Relaxed structures: MgInB2C2

In MgInB2C2, every B atom was replaced by P or Ga. Each began in the structure of MgInB2C2, and the atoms and the lattice relaxed within its symmetry.

MgInB2C2 (Pmm2), unstable to distortion according to a learned potential, relaxed in LDA (CP2K):
{"group": "Pmm2", "cell": {"a": 2.632, "b": 5.307, "c": 4.932}, "sites": [["B", "1b", 0, 0.5, 0.2584], ["B", "1d", 0.5, 0.5, 0.0347], ["C", "1b", 0, 0.5, 0.5723], ["C", "1d", 0.5, 0.5, 0.7208], ["In", "1a", 0, 0, 0.2051], ["Mg", "1c", 0.5, 0, 0.7087]]}

MgInP2C2 (Pmm2), held on the lattice of MgInB2C2, relaxed in PBEsol (VASP):
{"group": "Pmm2", "cell": {"a": 2.649, "b": 5.291, "c": 4.977}, "sites": [["C", "1b", 0, 0.5, 0.5374], ["C", "1d", 0.5, 0.5, 0.621], ["In", "1a", 0, 0, 0.3412], ["Mg", "1c", 0.5, 0, 0.8422], ["P", "1b", 0, 0.5, 0.2142], ["P", "1d", 0.5, 0.5, 0.9439]]}

MgInP2C2 (Pmm2), held on the lattice of MgInB2C2, relaxed in LDA (CP2K):
{"group": "Pmm2", "cell": {"a": 2.631, "b": 5.309, "c": 4.931}, "sites": [["C", "1b", 0, 0.5, 0.5433], ["C", "1d", 0.5, 0.5, 0.6277], ["In", "1a", 0, 0, 0.3287], ["Mg", "1c", 0.5, 0, 0.8293], ["P", "1b", 0, 0.5, 0.2203], ["P", "1d", 0.5, 0.5, 0.9507]]}
